BaMgAgN (F-43m)

The starting structure is that of Ba2AgSb (Fm-3m), with Sb replaced by N and half of the Ba replaced by Mg in one ordered arrangement.

Method
We optimised the atoms and lattice with plane-wave PBEsol in VASP, keeping the symmetry. For comparison we relaxed it with the machine-learned potential PET-OMat-S and PBE (GPAW).

Computing times, on virtual CPUs of a shared server
Method | k-points | One run
PBEsol (VASP) | 7×7×7 | not given
PBE (GPAW) | 7×7×7 | 51 s on 2 CPUs
PET-OMat-S | n/a | under 1 s on 1 CPU
One run is the wall time to compute the 4-atom cell from scratch, at fixed geometry with those k-points, plus any analysis of its bands, orbitals and charges, which differs between methods.

A machine-learned potential finds that this structure, once disturbed, distorts and gains at least 620 meV per atom.

Structure
The crystal is cubic (F-43m). Its primitive cell in JSON:
{"lattice_angstrom": [[0.0, 3.4638, 3.4638], [3.4638, 0.0, 3.4638], [3.4638, 3.4638, 0.0]], "species": ["N", "Mg", "Ag", "Ba"], "fractional": [[0.0, 0.0, 0.0], [0.75, 0.75, 0.75], [0.5, 0.5, 0.5], [0.25, 0.25, 0.25]]}

Properties
Property | PBEsol | PET-OMat-S | PBE
Formation energy (eV/atom) | 0.401 | 0.417 | n/a
Volume per atom (Å³) | 20.78 | 22.13 | 21.97
Highest TO phonon at Γ (cm⁻¹) | 166 | 160 | n/a

It has no band gap in PBEsol.

Stability
At 0 K, PBEsol finds it unstable, with imaginary vibration at the zone centre (down to 169i cm⁻¹). In PBEsol it is unstable against its elements.